Relaxed structures: SiSn

Films of SiSn were cut with (001), (010), (100) or (110) faces. Hydrogen caps every broken bond. Indices refer to the conventional cell of the ordered crystal (Pnnm). On the cubic axes of the simpler crystal in which Si and Sn aren't told apart, (001) is of the type {110}, (010) is of the type {110}, (100) is of the type {100} and (110) is of the type {211}. The in-plane lattice was held at the bulk's, and all atoms relaxed.

SiSn (Pnnm), relaxed in HSE06 (our DFT code):
{"group": "Pnnm", "cell": {"a": 6.006, "b": 8.45, "c": 4.25}, "sites": [["Si", "4g", 0.1024, 0.1182, 0.5], ["Sn", "4g", 0.148, 0.6305, 0.5]]}

The (001) surface of SiSn (Pnnm), 10.6 Å film, hydrogen-capped, relaxed in HSE06 (our DFT code):
28
Lattice="6.0055 0 0 0 8.4497 0 0 0 24.3491" pbc="T T F"
H 4.152 3.153 6.546
H 1.854 5.297 6.546
H 1.493 1.049 6.758
H 4.512 7.401 6.758
Si 0.612 0.995 7.964
Sn 5.144 3.116 7.953
Sn 0.862 5.334 7.953
Si 5.394 7.455 7.964
Si 3.62 3.226 10.048
Si 2.385 5.224 10.048
Sn 2.119 1.102 10.065
Sn 3.887 7.348 10.065
Si 0.611 1.002 12.175
Sn 5.113 3.126 12.175
Sn 0.893 5.323 12.175
Si 5.394 7.448 12.175
Sn 2.119 1.102 14.284
Si 3.62 3.226 14.301
Si 2.385 5.224 14.301
Sn 3.887 7.348 14.284
Si 0.612 0.995 16.385
Sn 5.144 3.116 16.396
Sn 0.862 5.334 16.396
Si 5.394 7.455 16.385
H 1.493 1.049 17.591
H 4.512 7.401 17.591
H 4.152 3.153 17.803
H 1.854 5.297 17.803

The (001) surface of SiSn (Pnnm), 10.6 Å film, hydrogen-capped, relaxed in PBEsol (GPAW):
28
Lattice="5.9837 0 0 0 8.4282 0 0 0 24.3491" pbc="T T F"
H 4.122 3.158 6.555
H 1.861 5.27 6.555
H 1.506 1.056 6.752
H 4.478 7.372 6.752
Si 0.61 0.995 7.967
Sn 5.123 3.111 7.965
Sn 0.86 5.317 7.965
Si 5.373 7.433 7.967
Sn 2.109 1.097 10.068
Si 3.607 3.216 10.054
Si 2.376 5.212 10.054
Sn 3.874 7.331 10.068
Si 0.61 1 12.175
Sn 5.095 3.119 12.175
Sn 0.889 5.309 12.175
Si 5.373 7.428 12.175
Sn 2.109 1.097 14.281
Si 3.607 3.216 14.295
Si 2.376 5.212 14.295
Sn 3.874 7.331 14.281
Si 0.61 0.995 16.382
Sn 5.123 3.111 16.384
Sn 0.86 5.317 16.384
Si 5.373 7.433 16.382
H 1.506 1.056 17.597
H 4.478 7.372 17.597
H 4.122 3.158 17.794
H 1.861 5.27 17.794

The (001) surface of SiSn (Pnnm), 10.6 Å film, hydrogen-capped, relaxed in r2SCAN (our DFT code):
28
Lattice="6.0129 0 0 0 8.4638 0 0 0 24.3491" pbc="T T F"
H 4.155 3.155 6.543
H 1.858 5.309 6.543
H 1.494 1.05 6.753
H 4.519 7.413 6.753
Si 0.611 0.995 7.959
Sn 5.15 3.12 7.95
Sn 0.863 5.344 7.95
Si 5.401 7.469 7.959
Si 3.622 3.233 10.046
Si 2.39 5.231 10.046
Sn 2.121 1.104 10.063
Sn 3.892 7.36 10.063
Si 0.61 1.002 12.175
Sn 5.118 3.131 12.175
Sn 0.895 5.333 12.175
Si 5.403 7.462 12.175
Sn 2.121 1.104 14.286
Si 3.622 3.233 14.303
Si 2.39 5.231 14.303
Sn 3.892 7.36 14.286
Si 0.611 0.995 16.39
Sn 5.15 3.12 16.399
Sn 0.863 5.344 16.399
Si 5.401 7.469 16.39
H 1.494 1.05 17.596
H 4.519 7.413 17.596
H 4.155 3.155 17.806
H 1.858 5.309 17.806

The (010) surface of SiSn (Pnnm), 12.7 Å film, hydrogen-capped, relaxed in HSE06 (our DFT code):
16
Lattice="4.25 0 0 0 6.0055 0 0 0 26.4913" pbc="T T F"
H 0 3.001 6.481
H 2.125 5.7 6.899
Sn 0 2.103 7.948
Si 2.125 0.637 8.06
Si 2.125 5.389 10.037
Sn 0 3.893 10.124
Sn 2.125 0.89 12.149
Si 0 2.388 12.247
Si 0 3.618 14.245
Sn 2.125 5.116 14.342
Sn 0 2.113 16.367
Si 2.125 0.617 16.454
Si 2.125 5.368 18.431
Sn 0 3.903 18.543
H 2.125 0.306 19.592
H 0 3.004 20.011

The (010) surface of SiSn (Pnnm), 12.7 Å film, hydrogen-capped, relaxed in PBEsol (GPAW):
16
Lattice="4.2414 0 0 0 5.9837 0 0 0 26.4913" pbc="T T F"
H 0 3.009 6.494
H 2.121 5.665 6.895
Sn 0 2.098 7.964
Si 2.121 0.636 8.068
Si 2.121 5.368 10.044
Sn 0 3.877 10.132
Sn 2.121 0.885 12.152
Si 0 2.377 12.248
Si 0 3.607 14.243
Sn 2.121 5.098 14.339
Si 2.121 0.615 16.448
Sn 0 2.106 16.359
Si 2.121 5.348 18.424
Sn 0 3.885 18.528
H 2.121 0.319 19.596
H 0 2.975 19.997

The (010) surface of SiSn (Pnnm), 12.7 Å film, hydrogen-capped, relaxed in r2SCAN (our DFT code):
16
Lattice="4.2566 0 0 0 6.0129 0 0 0 26.4913" pbc="T T F"
H 0 3 6.472
H 2.128 5.704 6.894
Sn 0 2.103 7.943
Si 2.128 0.635 8.055
Si 2.128 5.397 10.032
Sn 0 3.899 10.12
Sn 2.128 0.892 12.147
Si 0 2.392 12.247
Si 0 3.621 14.245
Sn 2.128 5.121 14.344
Sn 0 2.114 16.371
Si 2.128 0.616 16.46
Si 2.128 5.378 18.436
Sn 0 3.91 18.548
H 2.128 0.309 19.597
H 0 3.013 20.019

The (100) surface of SiSn (Pnnm), 12.0 Å film, hydrogen-capped, relaxed in HSE06 (our DFT code):
24
Lattice="8.4497 0 0 0 4.25 0 0 0 25.771" pbc="T T F"
H 7.383 1.32 6.467
H 7.383 2.93 6.467
H 3.187 1.181 6.909
H 3.187 3.069 6.909
Sn 7.342 0 7.534
Si 3.246 0 7.803
Si 5.238 0 9.026
Sn 1.106 0 9.266
Sn 5.325 2.125 10.515
Si 0.999 2.125 10.762
Si 7.454 2.125 11.999
Sn 3.117 2.125 12.277
Sn 7.341 0 13.494
Si 3.229 0 13.772
Si 5.224 0 15.008
Sn 1.1 0 15.256
Sn 5.331 2.125 16.505
Si 1.013 2.125 16.745
Si 7.471 2.125 17.968
Sn 3.117 2.125 18.237
H 7.412 0.944 18.862
H 7.412 3.306 18.862
H 3.159 0.805 19.304
H 3.159 3.445 19.304

The (100) surface of SiSn (Pnnm), 12.0 Å film, hydrogen-capped, relaxed in PBEsol (GPAW):
24
Lattice="8.4282 0 0 0 4.2414 0 0 0 25.771" pbc="T T F"
H 7.373 1.36 6.506
H 7.373 2.882 6.506
H 3.171 1.2 6.917
H 3.171 3.041 6.917
Sn 7.328 0 7.553
Si 3.234 0 7.816
Si 5.226 0 9.037
Sn 1.104 0 9.281
Sn 5.307 2.121 10.522
Si 0.999 2.121 10.77
Si 7.433 2.121 12.001
Sn 3.109 2.121 12.282
Sn 7.323 0 13.489
Si 3.219 0 13.77
Si 5.214 0 15.001
Sn 1.093 0 15.249
Sn 5.318 2.121 16.49
Si 1.012 2.121 16.734
Si 7.449 2.121 17.955
Sn 3.114 2.121 18.218
H 7.385 0.92 18.854
H 7.385 3.321 18.854
H 3.158 0.761 19.265
H 3.158 3.481 19.265

The (100) surface of SiSn (Pnnm), 12.0 Å film, hydrogen-capped, relaxed in r2SCAN (our DFT code):
24
Lattice="8.4638 0 0 0 4.2566 0 0 0 25.771" pbc="T T F"
H 7.394 1.328 6.467
H 7.394 2.928 6.467
H 3.193 1.178 6.906
H 3.193 3.078 6.906
Sn 7.355 0 7.531
Si 3.255 0 7.801
Si 5.246 0 9.021
Sn 1.111 0 9.263
Sn 5.333 2.128 10.512
Si 1 2.128 10.762
Si 7.467 2.128 11.996
Sn 3.121 2.128 12.279
Sn 7.352 0 13.492
Si 3.235 0 13.775
Si 5.232 0 15.009
Sn 1.101 0 15.259
Sn 5.343 2.128 16.507
Si 1.014 2.128 16.75
Si 7.487 2.128 17.97
Sn 3.123 2.128 18.24
H 7.425 0.95 18.865
H 7.425 3.307 18.865
H 3.162 0.8 19.304
H 3.162 3.456 19.304

The (110) surface of SiSn (Pnnm), 9.8 Å film, hydrogen-capped, relaxed in HSE06 (our DFT code):
24
Lattice="4.25 0 0 0 10.3664 0 0 0 25.8937" pbc="T T F"
H 0 6.062 6.628
H 0 8.67 7.549
H 2.125 3.291 7.846
Sn 0 7.03 8.046
H 0 0.192 9.035
Si 2.125 6.427 9.391
Sn 2.125 3.831 9.483
Si 0 0.564 10.482
Si 0 2.895 10.632
Si 2.125 7.348 11.547
Sn 2.125 9.949 11.589
Sn 0 6.561 12.821
Sn 0 3.749 13.073
Sn 2.125 0.361 14.304
Si 2.125 2.961 14.347
Si 0 7.414 15.261
Si 0 9.746 15.412
Sn 2.125 6.478 16.411
Si 2.125 3.883 16.503
H 0 10.118 16.858
Sn 0 3.279 17.848
H 2.125 7.018 18.048
H 0 1.639 18.345
H 0 4.248 19.266

The (110) surface of SiSn (Pnnm), 9.8 Å film, hydrogen-capped, relaxed in PBEsol (GPAW):
24
Lattice="4.2414 0 0 0 10.3363 0 0 0 25.8937" pbc="T T F"
H 0 6.105 6.637
H 0 8.702 7.636
H 2.121 3.291 7.84
Sn 0 7.04 8.086
H 0 0.163 9.024
Si 2.121 6.413 9.411
Sn 2.121 3.824 9.487
Si 0 0.555 10.483
Si 0 2.887 10.628
Si 2.121 7.327 11.565
Sn 2.121 9.92 11.596
Sn 0 6.542 12.83
Sn 0 3.738 13.064
Sn 2.121 0.36 14.298
Si 2.121 2.952 14.329
Si 0 7.393 15.265
Si 0 9.725 15.411
Sn 2.121 6.455 16.407
Si 2.121 3.867 16.483
H 0 10.117 16.87
Sn 0 3.239 17.808
H 2.121 6.988 18.054
H 0 1.577 18.258
H 0 4.174 19.257

The (110) surface of SiSn (Pnnm), 9.8 Å film, hydrogen-capped, relaxed in r2SCAN (our DFT code):
24
Lattice="4.2566 0 0 0 10.3823 0 0 0 25.8937" pbc="T T F"
H 0 6.074 6.634
H 0 8.683 7.544
H 2.128 3.305 7.839
Sn 0 7.045 8.053
H 0 0.197 9.03
Si 2.128 6.44 9.396
Sn 2.128 3.84 9.48
Si 0 0.567 10.477
Si 0 2.898 10.627
Si 2.128 7.36 11.549
Sn 2.128 9.964 11.586
Sn 0 6.572 12.824
Sn 0 3.753 13.069
Sn 2.128 0.361 14.308
Si 2.128 2.965 14.344
Si 0 7.427 15.267
Si 0 9.759 15.417
Sn 2.128 6.485 16.414
Si 2.128 3.885 16.498
H 0 10.128 16.863
Sn 0 3.281 17.841
H 2.128 7.021 18.054
H 0 1.643 18.35
H 0 4.251 19.26
